Magnetic moments of SrNi6B4 (P-3m1)

The starting structure is that of BaPt6B4 (P-3m1), with Pt replaced by Ni, and Ba replaced by Sr.

VASP relaxed the atoms and the lattice in PBE, with PBE PAW potentials (B, Ni_pv, Sr_sv), a 520 eV cutoff, Gaussian smearing of 0.1 eV and 6×6×6 k-points along the computed cell's own vectors. The spins are collinear and spin–orbit coupling is left out, so no moment has an orbital part. An atom's moment is the part within a sphere round it, so the atoms' moments needn't add up to the cell's.

Computing times, on virtual CPUs of a shared Intel Xeon server
Method | k-points | Work | Runs | Total CPU time
PBE (VASP) | 6×6×6 | 1 cell of 11 atoms, relaxed | 5 | 2.5 h
A total includes any relaxation, mostly from another method's geometry, and further runs for band edges, spin states, other properties or references, whose cells and meshes can differ.

The PBE formation energy is against the pure elements, each relaxed by the same method, and has no fitted corrections. In a test on known compounds, such values lay typically 0.05 eV per atom from measured enthalpies, and over 0.18 in one case of ten. It doesn't show whether the crystal is stable against other compounds.

Net spin moment of the 11-atom cell: PBE gives 0.00 μB
Formation energy: PBE gives −0.283 eV/atom
Volume: PBE gives 12.22 Å³ per atom

In PBE the state given has no atom with a moment of 0.1 μB or more, and no gap or one of under 0.1 eV. Its spins started with sizes of 1.5 μB on Ni. The crystal was first relaxed from a start with parallel spins, and two other patterns of signs were then tried at that geometry. Both ended with much the same moments as the first. An order that wasn't tried may lie lower. The relaxation kept the symmetry of the atoms and their starting spins. Any distortions of under 0.02 Å were then averaged out.

The crystal is trigonal (P-3m1). Its 11-atom cell in extended XYZ format, in Å:
11
Lattice="5.6854 0 0 -2.8427 4.9237 0 0 0 4.8004" pbc="T T T"
B 2.843 1.641 2.071
B 0 3.282 2.729
B 0 3.282 4.464
B 2.843 1.641 0.336
Ni -1.23 2.572 1.187
Ni 1.23 2.572 1.187
Ni 0 4.703 1.187
Ni 4.073 2.351 3.614
Ni 1.613 2.351 3.614
Ni 2.843 0.221 3.614
Sr 0 0 2.4

Spin moments in μB, in the same order of atoms:
PBE: 0.00 0.00 0.00 0.00 0.00 0.00 0.00 0.00 0.00 0.00 0.00